Relaxed structures: C10H18Br2N4S2Sn

Hydrostatic pressure was applied to C10H18Br2N4S2Sn. The atoms and the lattice relaxed at each pressure.

C10H18Br2N4S2Sn (P-1), relaxed in r2SCAN+D3(BJ):
{"group": "P-1", "cell": {"a": 6.922, "b": 7.244, "c": 8.656, "alpha": 82.77, "beta": 80.74, "gamma": 74.72}, "sites": [["Br", "2i", 0.2603, 0.664, 0.1067], ["C", "2i", 0.2184, 0.1568, 0.0284], ["C", "2i", 0.2188, 0.7539, 0.6439], ["C", "2i", 0.2417, 0.4993, 0.5129], ["C", "2i", 0.2798, 0.142, 0.1903], ["C", "2i", 0.3081, 0.4326, 0.6532], ["H", "2i", 0.123, 0.7892, 0.4226], ["H", "2i", 0.153, 0.305, 0.9864], ["H", "2i", 0.158, 0.2168, 0.2734], ["H", "2i", 0.2314, 0.4264, 0.415], ["H", "2i", 0.3264, 0.5886, 0.8427], ["H", "2i", 0.3279, 0.9931, 0.2384], ["H", "2i", 0.3467, 0.0951, 0.9438], ["H", "2i", 0.3666, 0.2888, 0.7026], ["H", "2i", 0.4072, 0.2067, 0.1834], ["N", "2i", 0.1876, 0.6969, 0.5094], ["N", "2i", 0.2938, 0.5908, 0.7314], ["S", "2i", 0.1759, 0.9852, 0.6882], ["Sn", "1a", 0, 0, 0]]}

C10H18Br2N4S2Sn (P-1), relaxed in rVV10:
{"group": "P-1", "cell": {"a": 6.939, "b": 7.233, "c": 8.705, "alpha": 82.29, "beta": 80.49, "gamma": 75.38}, "sites": [["Br", "2i", 0.258, 0.6541, 0.1068], ["C", "2i", 0.2199, 0.7566, 0.641], ["C", "2i", 0.2218, 0.1597, 0.0328], ["C", "2i", 0.2386, 0.5, 0.5123], ["C", "2i", 0.2891, 0.1296, 0.1936], ["C", "2i", 0.308, 0.4331, 0.6519], ["H", "2i", 0.1171, 0.7917, 0.4216], ["H", "2i", 0.1506, 0.3101, 0.9998], ["H", "2i", 0.1689, 0.1923, 0.2835], ["H", "2i", 0.226, 0.4264, 0.4156], ["H", "2i", 0.3296, 0.5896, 0.8405], ["H", "2i", 0.3428, 0.9767, 0.2318], ["H", "2i", 0.3467, 0.1077, 0.9423], ["H", "2i", 0.3669, 0.2884, 0.7013], ["H", "2i", 0.4148, 0.1983, 0.1893], ["N", "2i", 0.1853, 0.6988, 0.5076], ["N", "2i", 0.2963, 0.5923, 0.7289], ["S", "2i", 0.1803, 0.9901, 0.6835], ["Sn", "1a", 0, 0, 0]]}

C10H18Br2N4S2Sn (P-1), at 0.5 GPa, relaxed in r2SCAN+D3(BJ):
{"group": "P-1", "cell": {"a": 6.811, "b": 7.153, "c": 8.579, "alpha": 82.11, "beta": 79.67, "gamma": 75.27}, "sites": [["Br", "2i", 0.2576, 0.6606, 0.1081], ["C", "2i", 0.2223, 0.158, 0.0291], ["C", "2i", 0.2225, 0.7535, 0.6419], ["C", "2i", 0.2415, 0.4953, 0.5138], ["C", "2i", 0.2828, 0.139, 0.1926], ["C", "2i", 0.3112, 0.4288, 0.6541], ["H", "2i", 0.1211, 0.7876, 0.4215], ["H", "2i", 0.1573, 0.3085, 0.9884], ["H", "2i", 0.159, 0.213, 0.2777], ["H", "2i", 0.2291, 0.4207, 0.4168], ["H", "2i", 0.3291, 0.9877, 0.2403], ["H", "2i", 0.3331, 0.5875, 0.842], ["H", "2i", 0.3535, 0.0985, 0.9423], ["H", "2i", 0.3712, 0.2839, 0.7042], ["H", "2i", 0.4135, 0.2038, 0.1856], ["N", "2i", 0.1878, 0.6949, 0.5085], ["N", "2i", 0.2991, 0.5893, 0.7306], ["S", "2i", 0.1818, 0.9876, 0.6839], ["Sn", "1a", 0, 0, 0]]}

C10H18Br2N4S2Sn (P-1), at 0.5 GPa, relaxed in rVV10:
{"group": "P-1", "cell": {"a": 6.833, "b": 7.166, "c": 8.63, "alpha": 81.85, "beta": 79.37, "gamma": 75.74}, "sites": [["Br", "2i", 0.2572, 0.6526, 0.1075], ["C", "2i", 0.2233, 0.7556, 0.6386], ["C", "2i", 0.2246, 0.1613, 0.0326], ["C", "2i", 0.2391, 0.496, 0.5121], ["C", "2i", 0.2904, 0.1297, 0.1948], ["C", "2i", 0.3097, 0.4297, 0.6521], ["H", "2i", 0.1179, 0.7894, 0.4193], ["H", "2i", 0.1533, 0.313, 0], ["H", "2i", 0.1676, 0.1926, 0.2863], ["H", "2i", 0.2254, 0.4209, 0.4159], ["H", "2i", 0.3337, 0.5885, 0.8397], ["H", "2i", 0.3425, 0.9753, 0.2335], ["H", "2i", 0.353, 0.1107, 0.9404], ["H", "2i", 0.3692, 0.2842, 0.7022], ["H", "2i", 0.4193, 0.1982, 0.1898], ["N", "2i", 0.1867, 0.6964, 0.5059], ["N", "2i", 0.2997, 0.5906, 0.7278], ["S", "2i", 0.1859, 0.9913, 0.6791], ["Sn", "1a", 0, 0, 0]]}

C10H18Br2N4S2Sn (P-1), at 1 GPa, relaxed in r2SCAN+D3(BJ):
{"group": "P-1", "cell": {"a": 6.729, "b": 7.089, "c": 8.517, "alpha": 81.71, "beta": 78.87, "gamma": 75.53}, "sites": [["Br", "2i", 0.2565, 0.6581, 0.1088], ["C", "2i", 0.2249, 0.7526, 0.6403], ["C", "2i", 0.225, 0.1588, 0.0296], ["C", "2i", 0.2415, 0.4916, 0.5139], ["C", "2i", 0.2846, 0.1371, 0.1944], ["C", "2i", 0.313, 0.4255, 0.6545], ["H", "2i", 0.1201, 0.7859, 0.4202], ["H", "2i", 0.1591, 0.2106, 0.2811], ["H", "2i", 0.1598, 0.3109, 0.9898], ["H", "2i", 0.2281, 0.4158, 0.4175], ["H", "2i", 0.3298, 0.9842, 0.2419], ["H", "2i", 0.3372, 0.5861, 0.8416], ["H", "2i", 0.3585, 0.1008, 0.9412], ["H", "2i", 0.3741, 0.2797, 0.7051], ["H", "2i", 0.4178, 0.2017, 0.1872], ["N", "2i", 0.1881, 0.6929, 0.5075], ["N", "2i", 0.3022, 0.5876, 0.7299], ["S", "2i", 0.186, 0.9889, 0.6805], ["Sn", "1a", 0, 0, 0]]}

C10H18Br2N4S2Sn (P-1), at 1 GPa, relaxed in rVV10:
{"group": "P-1", "cell": {"a": 6.743, "b": 7.119, "c": 8.574, "alpha": 81.58, "beta": 78.53, "gamma": 75.91}, "sites": [["Br", "2i", 0.2585, 0.6517, 0.1074], ["C", "2i", 0.2252, 0.755, 0.6368], ["C", "2i", 0.2266, 0.1628, 0.0326], ["C", "2i", 0.2394, 0.493, 0.5117], ["C", "2i", 0.2912, 0.1302, 0.1958], ["C", "2i", 0.3097, 0.4272, 0.6526], ["H", "2i", 0.1194, 0.7878, 0.4169], ["H", "2i", 0.1545, 0.3155, 0.0005], ["H", "2i", 0.1663, 0.1938, 0.2886], ["H", "2i", 0.2256, 0.4167, 0.4157], ["H", "2i", 0.3346, 0.5879, 0.8398], ["H", "2i", 0.3421, 0.9748, 0.235], ["H", "2i", 0.3581, 0.1135, 0.939], ["H", "2i", 0.3691, 0.2811, 0.7035], ["H", "2i", 0.423, 0.198, 0.1902], ["N", "2i", 0.188, 0.6947, 0.5041], ["N", "2i", 0.3005, 0.5895, 0.7274], ["S", "2i", 0.1898, 0.9923, 0.6755], ["Sn", "1a", 0, 0, 0]]}

C10H18Br2N4S2Sn (P-1), at 2 GPa, relaxed in r2SCAN+D3(BJ):
{"group": "P-1", "cell": {"a": 6.608, "b": 6.99, "c": 8.422, "alpha": 80.85, "beta": 77.65, "gamma": 76.06}, "sites": [["Br", "2i", 0.2526, 0.6534, 0.1109], ["C", "2i", 0.2281, 0.7526, 0.6384], ["C", "2i", 0.2292, 0.1594, 0.0308], ["C", "2i", 0.2408, 0.4872, 0.516], ["C", "2i", 0.2879, 0.1319, 0.1978], ["C", "2i", 0.3166, 0.4216, 0.6563], ["H", "2i", 0.1159, 0.7845, 0.4199], ["H", "2i", 0.1605, 0.2046, 0.2872], ["H", "2i", 0.1641, 0.3143, 0.9929], ["H", "2i", 0.2253, 0.4093, 0.4208], ["H", "2i", 0.3302, 0.9759, 0.2449], ["H", "2i", 0.3451, 0.5852, 0.8411], ["H", "2i", 0.3663, 0.1047, 0.9398], ["H", "2i", 0.3804, 0.2746, 0.7077], ["H", "2i", 0.4257, 0.1953, 0.1903], ["N", "2i", 0.1871, 0.691, 0.5072], ["N", "2i", 0.3079, 0.5863, 0.7294], ["S", "2i", 0.1921, 0.9921, 0.6751], ["Sn", "1a", 0, 0, 0]]}

C10H18Br2N4S2Sn (P-1), at 2 GPa, relaxed in rVV10:
{"group": "P-1", "cell": {"a": 6.627, "b": 7.026, "c": 8.486, "alpha": 80.61, "beta": 77.4, "gamma": 76.46}, "sites": [["Br", "2i", 0.2521, 0.6472, 0.1114], ["C", "2i", 0.2286, 0.7547, 0.636], ["C", "2i", 0.2315, 0.1623, 0.0335], ["C", "2i", 0.2391, 0.4883, 0.5155], ["C", "2i", 0.2931, 0.126, 0.1994], ["C", "2i", 0.3143, 0.4233, 0.656], ["H", "2i", 0.1148, 0.7857, 0.418], ["H", "2i", 0.1609, 0.3172, 0.0012], ["H", "2i", 0.1664, 0.192, 0.2929], ["H", "2i", 0.2232, 0.4099, 0.4211], ["H", "2i", 0.3382, 0.9682, 0.2407], ["H", "2i", 0.3434, 0.5872, 0.8404], ["H", "2i", 0.3671, 0.1144, 0.9388], ["H", "2i", 0.3769, 0.2762, 0.7078], ["H", "2i", 0.4308, 0.1907, 0.1931], ["N", "2i", 0.1869, 0.6924, 0.5053], ["N", "2i", 0.3071, 0.5883, 0.7281], ["S", "2i", 0.1957, 0.9952, 0.6707], ["Sn", "1a", 0, 0, 0]]}
